Trigonal ZrMoSTe3 from first principles

This crystal was modelled from TiMoSTe3 (P3m1; itself made from MoTe2 by substitution) by replacing Ti by Zr.

VASP relaxed the cell in rev-vdW-DF2, with PBE PAW potentials (S, Zr_sv, Mo_sv, Te), a 450 eV cutoff, Gaussian smearing of 0.1 eV. That geometry also served for r2SCAN+rVV10 (VASP).

Computing times, on virtual CPUs of a shared server
Method | k-points | One run
rev-vdW-DF2 (VASP) | 12×12×3 | 3.1 min on 1 CPU
r2SCAN+rVV10 (VASP) | 12×12×3 | 10 min on 1 CPU
One run is the wall time to compute the 6-atom cell from scratch, at fixed geometry with those k-points, plus any analysis of its bands, orbitals and charges, which differs between methods.

The density of states is a broadened average over interpolated bands, and can be 20% or more from the value at the Fermi level itself. The orbitals' densities at the program's own Fermi level add up to more than the rev-vdW-DF2 density of states. Two such values in three are over 10% too low, and some by half. The formation energy's elemental references include the S8 molecule.

Method | Formation energy (eV/atom) | Volume per atom (Å³) | Density of states at E_F (states/eV per atom)
rev-vdW-DF2 | −0.700 | 25.74 | 0.34
r2SCAN+rVV10 | n/a | n/a | 0.25

It has no band gap in rev-vdW-DF2, and the states at the Fermi level are mainly Zr d, Te p and Mo d.

{"space_group": "P3m1 (No. 156)", "abc_angstrom": [3.63, 3.63, 13.53], "angles": [90, 90, 120], "sites": [["S", "1c", 0.6667, 0.3333, 0.1213], ["Zr", "1b", 0.3333, 0.6667, 0.2275], ["Mo", "1c", 0.6667, 0.3333, 0.7578], ["Te", "1b", 0.3333, 0.6667, 0.6262], ["Te", "1c", 0.6667, 0.3333, 0.3781], ["Te", "1b", 0.3333, 0.6667, 0.8892]]}